Relaxed structures: TiW2CrN2

In TiW2CrN2, every Ti atom was replaced by Zr, Nb or Hf. Each began in the structure of TiW2CrN2, and the atoms and the lattice relaxed within its symmetry.

TiW2CrN2 (P4mm), relaxed in PBEsol (VASP):
{"group": "P4mm", "cell": {"a": 2.969, "c": 7.455}, "sites": [["Cr", "1a", 0, 0, 0.3953], ["N", "1a", 0, 0, 0.1338], ["N", "1b", 0.5, 0.5, 0.8761], ["Ti", "1a", 0, 0, 0.8391], ["W", "1b", 0.5, 0.5, 0.1667], ["W", "1b", 0.5, 0.5, 0.5889]]}

TiW2CrN2 (P4mm), relaxed in OFR2 (VASP):
{"group": "P4mm", "cell": {"a": 2.974, "c": 7.487}, "sites": [["Cr", "1a", 0, 0, 0.3959], ["N", "1a", 0, 0, 0.132], ["N", "1b", 0.5, 0.5, 0.8773], ["Ti", "1a", 0, 0, 0.8368], ["W", "1b", 0.5, 0.5, 0.1696], ["W", "1b", 0.5, 0.5, 0.5884]]}

ZrW2CrN2 (P4mm), unstable to distortion according to a learned potential, relaxed in PBEsol (VASP):
{"group": "P4mm", "cell": {"a": 3.06, "c": 7.551}, "sites": [["Cr", "1a", 0, 0, 0.3955], ["N", "1a", 0, 0, 0.1412], ["N", "1b", 0.5, 0.5, 0.8778], ["W", "1b", 0.5, 0.5, 0.17], ["W", "1b", 0.5, 0.5, 0.5788], ["Zr", "1a", 0, 0, 0.8366]]}

ZrW2CrN2 (P4mm), unstable to distortion according to a learned potential, relaxed in OFR2 (VASP):
{"group": "P4mm", "cell": {"a": 3.064, "c": 7.591}, "sites": [["Cr", "1a", 0, 0, 0.396], ["N", "1a", 0, 0, 0.1397], ["N", "1b", 0.5, 0.5, 0.8792], ["W", "1b", 0.5, 0.5, 0.1729], ["W", "1b", 0.5, 0.5, 0.5777], ["Zr", "1a", 0, 0, 0.8345]]}

NbW2CrN2 (P4mm), relaxed in PBEsol (VASP):
{"group": "P4mm", "cell": {"a": 3.012, "c": 7.503}, "sites": [["Cr", "1a", 0, 0, 0.3935], ["N", "1a", 0, 0, 0.134], ["N", "1b", 0.5, 0.5, 0.8768], ["Nb", "1a", 0, 0, 0.835], ["W", "1b", 0.5, 0.5, 0.1728], ["W", "1b", 0.5, 0.5, 0.5879]]}

NbW2CrN2 (P4mm), relaxed in OFR2 (VASP):
{"group": "P4mm", "cell": {"a": 3.017, "c": 7.531}, "sites": [["Cr", "1a", 0, 0, 0.3945], ["N", "1a", 0, 0, 0.1321], ["N", "1b", 0.5, 0.5, 0.8781], ["Nb", "1a", 0, 0, 0.8326], ["W", "1b", 0.5, 0.5, 0.1755], ["W", "1b", 0.5, 0.5, 0.5871]]}

HfW2CrN2 (P4mm), relaxed in r2SCAN (VASP):
{"group": "P4mm", "cell": {"a": 3.049, "c": 7.636}, "sites": [["Cr", "1a", 0, 0, 0.3944], ["Hf", "1a", 0, 0, 0.835], ["N", "1a", 0, 0, 0.1365], ["N", "1b", 0.5, 0.5, 0.8807], ["W", "1b", 0.5, 0.5, 0.1744], ["W", "1b", 0.5, 0.5, 0.5789]]}

HfW2CrN2 (P4mm), relaxed in PBEsol (VASP):
{"group": "P4mm", "cell": {"a": 3.041, "c": 7.554}, "sites": [["Cr", "1a", 0, 0, 0.3946], ["Hf", "1a", 0, 0, 0.8369], ["N", "1a", 0, 0, 0.1385], ["N", "1b", 0.5, 0.5, 0.8793], ["W", "1b", 0.5, 0.5, 0.1709], ["W", "1b", 0.5, 0.5, 0.5798]]}

HfW2CrN2 (P4mm), relaxed in OFR2 (VASP):
{"group": "P4mm", "cell": {"a": 3.044, "c": 7.592}, "sites": [["Cr", "1a", 0, 0, 0.3951], ["Hf", "1a", 0, 0, 0.8349], ["N", "1a", 0, 0, 0.1368], ["N", "1b", 0.5, 0.5, 0.8805], ["W", "1b", 0.5, 0.5, 0.1739], ["W", "1b", 0.5, 0.5, 0.5788]]}

HfW2CrN2 (P4mm), held on the lattice of TiW2CrN2, relaxed in r2SCAN (VASP):
{"group": "P4mm", "cell": {"a": 2.981, "c": 7.522}, "sites": [["Cr", "1a", 0, 0, 0.3944], ["Hf", "1a", 0, 0, 0.8346], ["N", "1a", 0, 0, 0.1347], ["N", "1b", 0.5, 0.5, 0.8822], ["W", "1b", 0.5, 0.5, 0.1744], ["W", "1b", 0.5, 0.5, 0.5797]]}

HfW2CrN2 (P4mm), held on the lattice of TiW2CrN2, relaxed in PBEsol (VASP):
{"group": "P4mm", "cell": {"a": 2.969, "c": 7.455}, "sites": [["Cr", "1a", 0, 0, 0.3944], ["Hf", "1a", 0, 0, 0.8362], ["N", "1a", 0, 0, 0.1367], ["N", "1b", 0.5, 0.5, 0.8809], ["W", "1b", 0.5, 0.5, 0.1715], ["W", "1b", 0.5, 0.5, 0.5803]]}

HfW2CrN2 (P4mm), held on the lattice of TiW2CrN2, relaxed in OFR2 (VASP):
{"group": "P4mm", "cell": {"a": 2.974, "c": 7.487}, "sites": [["Cr", "1a", 0, 0, 0.3949], ["Hf", "1a", 0, 0, 0.8345], ["N", "1a", 0, 0, 0.1349], ["N", "1b", 0.5, 0.5, 0.8821], ["W", "1b", 0.5, 0.5, 0.174], ["W", "1b", 0.5, 0.5, 0.5796]]}
